Relaxed structures: Ge5Si2C

Films of Ge5Si2C with (11-20) faces were cut to different thicknesses. Each has the bulk's composition, and bare surfaces. The in-plane lattice was held at the bulk's, and all atoms relaxed.

Ge5Si2C (P3m1), relaxed in PBEsol (GPAW):
{"group": "P3m1", "cell": {"a": 3.763, "c": 12.545}, "sites": [["C", "1a", 0, 0, 0.6563], ["Ge", "1a", 0, 0, 0.8186], ["Ge", "1b", "1/3", "2/3", 0.0802], ["Ge", "1b", "1/3", "2/3", 0.4275], ["Ge", "1c", "2/3", "1/3", 0.1571], ["Ge", "1c", "2/3", "1/3", 0.3515], ["Si", "1b", "1/3", "2/3", 0.618], ["Si", "1b", "1/3", "2/3", 0.8907]]}

The (11-20) surface of Ge5Si2C (P3m1), 3.8 Å film, relaxed in PBEsol (GPAW):
16
Lattice="12.5451 0 0 0 6.5185 0 0 0 14.8818" pbc="T T F"
Ge 7.127 1.128 6.08
Ge 10.437 5.709 6.102
Si 1.201 1.2 6.154
Ge 11.589 1.053 7.16
Si 5.037 1.206 7.222
Ge 8.253 5.813 7.213
Ge 2.309 6.047 7.383
C 4.228 6.091 7.428
Ge 2.309 2.788 7.498
C 4.228 2.832 7.453
Ge 8.253 2.553 7.669
Ge 11.589 4.312 7.722
Si 5.037 4.465 7.66
Si 1.201 4.46 8.727
Ge 10.437 2.449 8.78
Ge 7.127 4.388 8.801

The (11-20) surface of Ge5Si2C (P3m1), 5.6 Å film, relaxed in PBEsol (GPAW):
24
Lattice="12.5451 0 0 0 6.5185 0 0 0 16.7635" pbc="T T F"
Ge 7.157 1.46 5.936
Ge 10.495 5.375 6.024
Si 1.498 0.708 6.113
Ge 11.753 0.826 6.943
Ge 2.181 2.852 6.932
Ge 8.25 5.952 6.89
Si 5.072 1.262 7.134
C 4.086 2.891 7.577
Ge 2.318 0.13 8.382
Ge 7.916 1.9 8.382
Ge 10.456 2.44 8.382
Ge 7.202 4.311 8.382
Si 1.142 4.478 8.382
Si 4.853 4.486 8.382
Ge 11.317 4.884 8.382
C 4.355 6.426 8.382
C 4.086 2.891 9.186
Si 5.072 1.262 9.63
Ge 11.753 0.826 9.821
Ge 2.181 2.852 9.831
Ge 8.25 5.952 9.874
Si 1.498 0.708 10.65
Ge 10.495 5.375 10.74
Ge 7.157 1.46 10.828

The (11-20) surface of Ge5Si2C (P3m1), 7.5 Å film, relaxed in PBEsol (GPAW):
32
Lattice="12.5451 0 0 0 6.5185 0 0 0 18.6453" pbc="T T F"
Ge 7.023 1.414 5.845
Si 1.547 0.788 5.936
Ge 10.439 5.373 6.015
Ge 11.759 0.798 6.634
Ge 8.181 6.01 6.816
Ge 2.3 2.796 7.029
Si 5.036 1.269 7.257
C 4.167 2.892 7.41
Ge 8.103 2.1 8.116
Ge 2.244 0.067 8.203
Ge 10.612 2.296 8.217
Ge 11.426 4.642 8.273
Ge 7.2 4.412 8.41
C 4.286 6.452 8.396
Si 1.279 4.397 8.465
Si 4.759 4.269 8.559
Si 4.759 1.01 10.087
Si 1.279 1.138 10.18
Ge 7.2 1.153 10.235
C 4.286 3.193 10.25
Ge 11.426 1.383 10.372
Ge 2.244 3.327 10.443
Ge 10.612 5.555 10.428
Ge 8.103 5.359 10.529
C 4.167 6.152 11.236
Si 5.036 4.529 11.389
Ge 2.3 6.056 11.616
Ge 8.181 2.751 11.829
Ge 11.759 4.057 12.011
Ge 10.439 2.113 12.63
Si 1.547 4.047 12.71
Ge 7.023 4.674 12.8

The (11-20) surface of Ge5Si2C (P3m1), 9.4 Å film, relaxed in PBEsol (GPAW):
40
Lattice="12.5451 0 0 0 6.5185 0 0 0 20.527" pbc="T T F"
Ge 6.944 1.408 5.914
Ge 10.44 5.324 5.904
Si 1.618 0.735 6.02
Ge 11.776 0.733 6.587
Ge 8.186 5.979 6.73
Ge 2.344 2.795 6.992
Si 5.045 1.283 7.437
C 4.173 2.899 7.494
Ge 8.082 2.099 8.131
Ge 10.621 2.253 8.143
Ge 11.415 4.606 8.146
Ge 2.271 0.07 8.316
Si 1.263 4.426 8.318
Ge 7.166 4.387 8.258
Si 4.763 4.318 8.614
C 4.323 6.404 8.596
Si 4.818 0.762 10.264
Si 1.344 1.145 10.264
Ge 7.237 1.148 10.264
Ge 11.472 1.289 10.264
Ge 2.216 3.372 10.264
C 4.228 3.587 10.264
Ge 8.136 5.4 10.264
Ge 10.589 5.536 10.264
Si 4.763 4.318 11.913
C 4.323 6.404 11.931
Ge 2.271 0.07 12.211
Si 1.263 4.426 12.209
Ge 7.166 4.387 12.269
Ge 8.082 2.099 12.396
Ge 10.621 2.253 12.384
Ge 11.415 4.606 12.381
C 4.173 2.899 13.033
Si 5.045 1.283 13.09
Ge 2.344 2.795 13.535
Ge 8.186 5.979 13.797
Ge 11.776 0.733 13.94
Si 1.618 0.735 14.507
Ge 6.944 1.408 14.613
Ge 10.44 5.324 14.623
